Crystal record: PbNi3Mn4O12 (R-3)

The starting structure is that of Mn7PbO12 (R-3), with the Mn on one of its sites replaced by Ni.

VASP relaxed the atoms and the lattice in PBE+U, with PBE PAW potentials (O, Mn_pv, Ni_pv, Pb_d), a 520 eV cutoff, Gaussian smearing of 0.05 eV, U = 3.9 eV on Mn d, U = 6.2 eV on Ni d and 4×4×4 k-points along the computed cell's own vectors. r2SCAN was run once at that geometry, with no U, from the same starting spins. The spins are collinear and spin–orbit coupling is left out, so no moment has an orbital part. An atom's moment is the part within a sphere round it, so the atoms' moments needn't add up to the cell's. In a test, such moments on V to Ni lay typically 0.2 to 0.4 μB from measured ordered moments. In a test, a search of spin orders like the one below ended with antiparallel spins for three in four known antiferromagnets, and with parallel ones for seven in eight ferromagnets.

Computing times, on virtual CPUs of a shared Intel Xeon server
Method | k-points | Work | Runs | Total CPU time
PBE+U (VASP) | 4×4×4 | 1 cell of 20 atoms, relaxed | 10 | 5 h
r2SCAN (VASP) | 4×4×4 | 1 cell of 20 atoms, fixed geometry | 1 | 30 min
A total includes any relaxation, mostly from another method's geometry, and further runs for band edges, spin states, other properties or references, whose cells and meshes can differ.

In a metal, r2SCAN tends to overstate moments. The PBE+U formation energy is against the pure elements, each relaxed by the same method but with no U on Mn or Ni. It includes the fitted corrections of Wang et al. (2021) that the Materials Project uses: −0.687 eV for each O, −1.668 eV for each Mn and −2.541 eV for each Ni. In a test on known compounds, such values lay typically 0.05 eV per atom from measured enthalpies, and over 0.18 in one case of ten. It doesn't show whether the crystal is stable against other compounds.

The crystal is trigonal, R-3 (No. 148, hexagonal axes), with a = 10.523 Å, c = 6.470 Å. These and the sites are of the conventional cell, and the computed one has 20 atoms.

Element | Site | Position | Spin moment in PBE+U (μB) | Spin moment in r2SCAN (μB)
O | 18f | 0.0454, 0.2715, 0.0873 | −0.16 | −0.06
O | 18f | 0.1539, 0.1435, 0.3279 | −0.10 | −0.01
Mn | 9e | 0, 1/2, 0 | 3.90 | 3.75
Mn | 3b | 0, 0, 1/2 | 3.23 | 3.02
Ni | 9d | 0, 1/2, 1/2 | 1.56 | 1.24
Pb | 3a | 0, 0, 0 | −0.13 | −0.12

Net spin moment of the 20-atom cell: PBE+U gives 18.22 μB, r2SCAN gives 18.00 μB
Formation energy: PBE+U gives −1.531 eV/atom
Volume: PBE+U gives 10.34 Å³ per atom

In PBE+U the state given has parallel spins, and no gap or one of under 0.1 eV. Its spins started with sizes of 5 μB on Mn and 1 μB on Ni. The crystal was first relaxed from a start with parallel spins, and two other patterns of signs were then tried at that geometry. The first state is the one given. The nearest other had antiparallel spins that don't cancel, with a net moment of 3.99 μB for this cell, and lay 60 meV per atom of Mn or Ni above it. An order that wasn't tried may lie lower. The relaxation kept the symmetry of the atoms and their starting spins. Any distortions of under 0.02 Å were then averaged out.